Computed properties of YTlPbI6 (P312)

YTlPbI6 was modelled from YTlGeBr6 (P312) by replacing Br by I, then replacing Ge by Pb.

Our DFT code relaxed the cell in r2SCAN, with our DFT code's soft PAW datasets, plane waves to 500 eV, Gaussian smearing of 0.02 eV. That geometry also served for G0W0@HSE06 (VASP). A copy was also relaxed with PBEsol (our DFT code).

Computing times, on virtual CPUs of a shared AMD EPYC server
Method | k-points | One run
r2SCAN (our DFT code) | 4×4×4 | 78 s on 1 CPU
PBEsol (our DFT code) | 4×4×4 | 51 s on 1 CPU
r2SCAN+SOC (our DFT code) | 4×4×4 | 88 s on 2 CPUs
MS-PBEl (VASP) | 4×4×4 | not given
PBE0 (VASP) | 2×2×2 | not given
HSE06 (VASP) | 2×2×2 | not given
G0W0@HSE06 (VASP) | 2×2×2 | not given
evGW0@r2SCAN (VASP) | 2×2×2 | not given
One run is the wall time to compute the 9-atom cell from scratch, at fixed geometry with those k-points, plus any analysis of its bands, orbitals and charges, which differs between methods. Semilocal runs correct the energies, forces and stresses of PBE0 (VASP) and HSE06 (VASP) for a coarse k-mesh, and a single run's time leaves them out.

The G0W0@HSE06 k-mesh misses a band edge, which was reached by a step of 0.09 eV along the r2SCAN bands. Spin-orbit coupling is left out of the properties listed below, though the crystal holds I, Pb and Tl. The formation energy's elemental references include the I2 molecule.

data_YTlPbI6
_symmetry_space_group_name_H-M 'P312'
_symmetry_Int_Tables_number 149
_cell_length_a 8.048
_cell_length_b 8.048
_cell_length_c 7.507
_cell_angle_alpha 90
_cell_angle_beta 90
_cell_angle_gamma 120
loop_
_atom_site_label
_atom_site_fract_x
_atom_site_fract_y
_atom_site_fract_z
Pb1 0.6667 0.3333 0.5
I1 0.018 0.3702 0.2621
Y1 0.3333 0.6667 0.5
Tl1 0 0 0

Method | Band gap (eV) | Formation energy (eV/atom) | Volume per atom (Å³) | Bulk modulus (GPa)
r2SCAN | 3.35 | −1.311 | 46.79 | n/a
G0W0@HSE06 | 4.68 | n/a | n/a | n/a
PBEsol | 2.83 | −1.163 | 44.09 | 14

In r2SCAN the gap is indirect; the valence edge is mainly I p; the conduction edge is mainly Y d and Tl p. The self-consistent evGW0@r2SCAN in the program VASP gives a band gap of 4.62 eV. Local-orbital BLYP in the program SIESTA disagrees on the volume per atom, giving 52.32 Å³.

At 0 K, r2SCAN finds a vibration that is very soft or unstable, though local-orbital BLYP in the program SIESTA finds no imaginary vibration at the zone centre.